Relaxed structures: Ag2Cu2Cl3Br

In Ag2Cu2Cl3Br, every Cu atom was replaced by Li, Na or Hg. Each began in the structure of Ag2Cu2Cl3Br, and the atoms and the lattice relaxed within its symmetry.

Ag2Na2Cl3Br (Pmm2), held on the lattice of Ag2Cu2Cl3Br, relaxed in PBE (GPAW):
{"group": "Pmm2", "cell": {"a": 3.72, "b": 5.618, "c": 7.777}, "sites": [["Ag", "1a", 0, 0, 0.5095], ["Ag", "1d", 0.5, 0.5, 0.2499], ["Br", "1b", 0, 0.5, 0.9918], ["Cl", "1b", 0, 0.5, 0.4932], ["Cl", "1c", 0.5, 0, 0.26], ["Cl", "1c", 0.5, 0, 0.7566], ["Na", "1a", 0, 0, 0.0105], ["Na", "1d", 0.5, 0.5, 0.7283]]}
